Ta2Zr3MoC6 (P3m1)

This crystal was built from Ta2Nb3MoC6 (P3m1; itself made from TaC by substitution) by replacing Nb by Zr.

How was it computed?
The DFT code relaxed the cell in PBEsol, with the DFT code's soft PAW datasets, plane waves to 420 eV, Gaussian smearing of 0.1 eV. A copy was also relaxed with the machine-learned potential PET-OMAD-S and r2SCAN.

Computing times, on virtual CPUs of a shared Intel Xeon (Granite Rapids) server
Method | k-points | One run
PBEsol | 11×11×2 | 71 s on 1 CPU
r2SCAN | 11×11×2 | 61 s on 1 CPU
PET-OMAD-S | n/a | under 1 s on 1 CPU
One run is the wall time to compute the 12-atom cell from scratch, at fixed geometry with those k-points, plus any analysis of its bands, orbitals and charges, which differs between methods.

The density of states is a broadened average over interpolated bands, and can be 20% or more from the value at the Fermi level itself. The formation energy's elemental references include diamond-cubic C.

Where are the atoms?
The crystal is trigonal (P3m1). Its primitive cell in extended XYZ format, in Å:
12
Lattice="0 -2.7744 1.6018 0 2.7744 1.6018 -15.6747 0 0" pbc="T T T"
C -1.118 -0.925 1.602
C -3.88 0 0
C -6.655 0.925 1.602
C -9.154 -0.925 1.602
C -11.9 0 0
C -14.312 0.925 1.602
Zr -2.542 0.925 1.602
Zr -5.255 -0.925 1.602
Zr -10.542 0.925 1.602
Mo -13.106 -0.925 1.602
Ta -15.536 0 0
Ta -7.886 0 0

What is known of its stability?
At 0 K, PET-OMAD-S finds it unstable, with imaginary vibration in a supercell of 48 atoms (down to 148i cm⁻¹).

What does the calculation predict?
Formation energy (eV/atom): PBEsol gives −0.709, PET-OMAD-S gives −0.735, r2SCAN gives −0.790
Volume per atom (Å³): PBEsol gives 11.61, PET-OMAD-S gives 11.59, r2SCAN gives 11.86
Bulk modulus (GPa): PET-OMAD-S gives 260
Density of states within 0.4 eV of E_F (states/eV per atom): PBEsol gives 0.31, r2SCAN gives 0.29

It has no band gap in PBEsol, and the states at the Fermi level are mainly C p, Ta d, Mo d and Zr d.